Relaxed structures: ScInO3

One point defect at a time was put into ScInO3: O vacancy; Cu interstitial. The perfect cell has 40 atoms. Its lattice was held, and the atoms relaxed.

A neutral O vacancy in ScInO3 (R3c), 40-atom cell, relaxed in PBEsol:
39
Lattice="-4.8055 -5.4017 3.1187 4.8055 -5.4017 -3.1187 4.8055 0 6.2373" pbc="T T T"
O 3.57 -6.283 -1.332
O 3.606 -3.748 -0.079
Sc 2.093 -5.361 0
In 5.172 -5.394 -0.019
O 1.137 -7.191 0.228
O 1.169 -1.797 0.22
O 3.57 -6.112 1.439
O 1.167 -9.626 1.515
Sc -0.386 -8.1 1.489
In 2.778 -8.08 1.522
O 1.186 -4.308 1.5
Sc -0.293 -2.766 1.607
In 2.751 -2.684 1.563
O -1.283 -6.306 1.73
O 5.976 -4.514 1.75
O 5.977 -7.002 3.024
O -1.269 -3.771 3.041
O 1.161 -1.948 3.007
In 0.694 -5.756 3.119
In 7.584 -5.468 3.127
Sc -2.622 -5.381 3.123
Sc 4.503 -5.378 3.124
O 3.54 -8.93 3.314
O 3.571 -3.571 3.326
O 5.99 -4.638 4.544
O 3.58 -6.5 4.606
O -1.25 -6.139 4.568
O 3.571 -1.079 4.575
In 5.223 -8.091 4.662
Sc 2.088 -2.719 4.654
In 5.165 -2.661 4.703
Sc 2.166 -8.15 4.764
O 1.163 -4.52 4.886
O 3.564 -8.88 6.092
O 1.162 -7.021 6.132
O 3.575 -3.422 6.118
Sc -0.319 -5.376 6.196
In 2.748 -5.374 6.234
O 1.153 -4.656 7.68

A neutral Cu interstitial in ScInO3 (R3c), 40-atom cell, relaxed in PBEsol:
41
Lattice="-4.8055 -5.4017 3.1187 4.8055 -5.4017 -3.1187 4.8055 0 6.2373" pbc="T T T"
O 3.589 -6.259 -1.346
O 3.629 -3.763 -0.11
Sc 2.124 -5.385 -0.004
In 5.199 -5.39 0.023
O 1.279 -7.249 0.194
O 1.161 -1.813 0.225
O 3.601 -6.094 1.438
O 1.297 -9.736 1.52
In 2.95 -8.097 1.542
O 1.176 -4.297 1.45
In 2.796 -2.711 1.55
Sc -0.002 -8.133 1.607
Sc -0.287 -2.671 1.582
O -1.164 -6.296 1.748
O 5.989 -4.504 1.795
O 1.293 -7.322 2.986
O 5.936 -6.998 3.032
O -1.196 -3.82 3.009
O 1.14 -1.961 2.997
Sc -2.673 -5.423 3.119
In 0.417 -5.385 3.119
Sc 4.499 -5.398 3.141
In 7.57 -5.422 3.131
O 3.616 -8.981 3.346
O 3.477 -3.626 3.359
O -1.205 -6.151 4.536
Sc 2.138 -8.118 4.636
O 3.594 -6.497 4.629
O 5.949 -4.675 4.581
O 3.496 -1.079 4.56
In 5.231 -8.116 4.685
Sc 1.993 -2.673 4.666
In 4.939 -2.733 4.744
O 1.138 -4.5 4.901
O 1.08 -7.046 6.069
O 3.651 -8.871 6.16
Sc -0.315 -5.419 6.234
In 2.787 -5.322 6.2
O 3.467 -3.345 6.181
Cu 2.454 -7.766 7.307
O 1.184 -4.715 7.673
